Relaxed structures: CaY3Zr2N6

One point defect at a time was put into CaY3Zr2N6: N vacancy (next to 1 Ca, 3 Y and 2 Zr); N vacancy (next to 2 Ca, 3 Y and 1 Zr). The perfect cell has 36 atoms. Its lattice was held, and the atoms relaxed.

CaY3Zr2N6 (C2/m), relaxed in PBEsol:
{"group": "C2/m", "cell": {"a": 14.563, "b": 3.344, "c": 6.729, "beta": 103.11}, "sites": [["Ca", "2a", 0, 0, 0], ["N", "4i", 0.0102, 0.5, 0.2635], ["N", "4i", 0.1706, 0, 0.1018], ["N", "4i", 0.1709, 0, 0.5739], ["Y", "2c", 0, 0, 0.5], ["Y", "4i", 0.165, 0.5, 0.8344], ["Zr", "4i", 0.165, 0.5, 0.3324]]}

A neutral N vacancy (next to 1 Ca, 3 Y and 2 Zr) in CaY3Zr2N6 (C2/m), 36-atom cell, relaxed in r2SCAN:
35
Lattice="-1.5341 3.3712 6.6067 -7.3365 5.0568 0.0031 -7.3365 -5.0568 0.0031" pbc="T T T"
Ca -7.333 1.688 0.003
N -4.991 -1.686 0.67
N -4.991 1.686 0.676
Y -9.976 0 1.094
Y -2.686 1.69 1.091
Y -10.026 3.368 1.089
N -7.558 -3.371 1.745
N -7.64 0 1.73
N -7.553 3.37 1.75
Zr -5.426 -0.001 2.182
Zr -12.782 1.806 2.269
Zr -5.45 3.257 2.285
N -10.496 -1.687 2.822
N -3.16 0.002 2.813
N -10.501 1.685 2.814
Y -8.12 -1.677 3.311
Y -8.139 1.683 3.305
Y -8.093 5.051 3.293
N -5.714 1.692 3.796
N -13.053 3.359 3.787
N -5.703 5.062 3.807
Zr -10.794 -0.009 4.401
Zr -3.417 1.684 4.417
Zr -10.767 3.379 4.427
N -8.604 0 4.868
N -8.625 3.375 4.865
N -8.611 6.739 4.87
Y -6.183 0.063 5.438
Y -13.524 1.618 5.468
Y -6.203 3.371 5.54
N -11.225 1.69 5.942
N -3.867 3.372 5.942
N -11.219 5.054 5.944
Ca -8.87 -1.681 6.601
Ca -8.871 1.68 6.605

A neutral N vacancy (next to 1 Ca, 3 Y and 2 Zr) in CaY3Zr2N6 (C2/m), 36-atom cell, relaxed in PBEsol:
35
Lattice="-1.5229 3.3443 6.5549 -7.2813 5.0165 0.0035 -7.2813 -5.0165 0.0035" pbc="T T T"
N -4.957 -1.673 0.666
N -4.957 1.673 0.671
Y -9.895 0 1.085
Y -2.664 1.676 1.082
Y -9.949 3.341 1.081
N -7.503 -3.344 1.728
N -7.592 0 1.712
N -7.497 3.343 1.733
Zr -5.378 0 2.169
Zr -12.681 1.789 2.254
Zr -5.404 3.233 2.269
N -10.417 -1.673 2.798
N -3.137 0.002 2.79
N -10.421 1.672 2.791
Y -8.06 -1.665 3.285
Y -8.077 1.671 3.28
Y -8.035 5.011 3.269
N -5.671 1.676 3.768
N -12.956 3.331 3.759
N -5.663 5.025 3.778
Zr -10.718 -0.008 4.365
Zr -3.401 1.671 4.38
Zr -10.693 3.351 4.389
N -8.532 0 4.835
N -8.555 3.348 4.831
N -8.542 6.685 4.837
Y -6.14 0.061 5.398
Y -13.425 1.605 5.426
Y -6.157 3.344 5.496
N -11.139 1.676 5.896
N -3.834 3.346 5.896
N -11.134 5.012 5.9
Ca -8.803 -1.669 6.549
Ca -8.804 1.668 6.553
Ca -8.801 5.018 6.557

A neutral N vacancy (next to 2 Ca, 3 Y and 1 Zr) in CaY3Zr2N6 (C2/m), 36-atom cell, relaxed in r2SCAN:
35
Lattice="-1.5341 3.3712 6.6067 -7.3365 5.0568 0.0031 -7.3365 -5.0568 0.0031" pbc="T T T"
Ca -7.337 -1.663 0.025
Ca -7.336 5.038 0.034
N -4.985 -1.7 0.67
N -12.32 0.008 0.669
N -4.998 1.691 0.678
Y -10.006 -0.006 1.128
Y -2.682 1.681 1.082
Y -10.004 3.385 1.107
N -7.605 -3.353 1.74
N -7.61 3.36 1.747
N -7.597 -0.008 1.756
Zr -5.418 0.007 2.22
Zr -12.745 1.706 2.181
Zr -5.415 3.344 2.189
N -10.504 -1.685 2.824
N -3.154 0.001 2.817
N -10.503 1.686 2.823
Y -8.085 -1.719 3.274
Y -8.088 1.715 3.272
Y -8.1 5.059 3.315
N -5.707 1.68 3.79
N -13.042 3.376 3.797
N -5.704 5.058 3.802
Zr -10.977 -0.002 4.385
Zr -3.43 1.703 4.398
Zr -10.767 3.354 4.405
N -8.603 3.349 4.869
N -8.604 6.768 4.872
Y -6.078 -0.002 5.54
Y -13.554 1.71 5.534
Y -6.221 3.346 5.536
N -11.215 1.659 5.917
N -3.88 3.401 5.915
N -11.201 5.055 5.944
Ca -8.87 5.054 6.606

A neutral N vacancy (next to 2 Ca, 3 Y and 1 Zr) in CaY3Zr2N6 (C2/m), 36-atom cell, relaxed in PBEsol:
35
Lattice="-1.5229 3.3443 6.5549 -7.2813 5.0165 0.0035 -7.2813 -5.0165 0.0035" pbc="T T T"
Ca -7.281 -1.648 0.027
Ca -7.281 4.996 0.037
N -4.95 -1.686 0.664
N -12.232 0.008 0.664
N -4.963 1.677 0.673
Y -9.93 -0.007 1.12
Y -2.662 1.668 1.073
Y -9.928 3.358 1.099
N -7.553 -3.322 1.725
N -7.542 -0.009 1.737
N -7.557 3.33 1.733
Zr -5.372 0.007 2.203
Zr -12.644 1.69 2.168
Zr -5.369 3.32 2.174
N -10.42 -1.669 2.803
N -3.13 0.001 2.794
N -10.419 1.669 2.802
Y -8.023 -1.708 3.247
Y -8.025 1.704 3.244
Y -8.042 5.019 3.292
N -5.666 1.667 3.763
N -12.946 3.349 3.769
N -5.662 5.018 3.771
Zr -10.899 -0.002 4.349
Zr -3.411 1.689 4.361
Zr -10.692 3.327 4.368
N -8.534 3.322 4.835
N -8.535 6.714 4.839
Y -6.032 -0.002 5.499
Y -13.454 1.696 5.492
Y -6.175 3.319 5.492
N -11.126 1.644 5.871
N -3.846 3.375 5.869
N -11.119 5.015 5.897
Ca -8.803 5.013 6.554
